Relaxed structures: LiTaO3

The Li and Ta atoms of LiTaO3 were arranged in different patterns on the sites that they share. All patterns used one cell of 20 atoms with 8 of these sites, and the atoms and the lattice relaxed.

LiTaO3 (R3), R3 order with 71% unlike pairs, relaxed in PBE (VASP):
{"group": "R3", "cell": {"a": 5.374, "c": 14.915}, "sites": [["Li", "3a", 0, 0, 0.43], ["Li", "3a", 0, 0, 0.7747], ["O", "9b", 0, 0.723, 0.1024], ["O", "9b", 0.0676, 0.3333, 0.9357], ["Ta", "3a", 0, 0, 0.0057], ["Ta", "3a", 0, 0, 0.199]]}

LiTaO3 (R3), R3 order with 61% unlike pairs, unstable to distortion according to a learned potential, relaxed in PBE (VASP):
{"group": "R3", "cell": {"a": 5.269, "c": 29.744}, "sites": [["Li", "3a", 0, 0, 0.2391], ["Li", "3a", 0, 0, 0.3263], ["Li", "3a", 0, 0, 0.8998], ["Li", "3a", 0, 0, 0.9899], ["O", "9b", 0.0026, 0.6725, 0.7976], ["O", "9b", 0.0084, 0.6716, 0.2965], ["O", "9b", 0.0456, 0.377, 0.2139], ["O", "9b", 0.0588, 0.3431, 0.7246], ["Ta", "3a", 0, 0, 0.0986], ["Ta", "3a", 0, 0, 0.5099], ["Ta", "3a", 0, 0, 0.6068], ["Ta", "3a", 0, 0, 0.7552]]}

LiTaO3 (R-3), R3 order with 57% unlike pairs, relaxed in PBE (VASP):
{"group": "R-3", "cell": {"a": 5.39, "c": 36.166}, "sites": [["Li", "6c", 0, 0, 0.2791], ["Li", "6c", 0, 0, 0.3907], ["O", "18f", 0.001, 0.6909, 0.0623], ["O", "18f", 0.0246, 0.589, 0.5324], ["Ta", "6c", 0, 0, 0.0835], ["Ta", "6c", 0, 0, 0.1755]]}
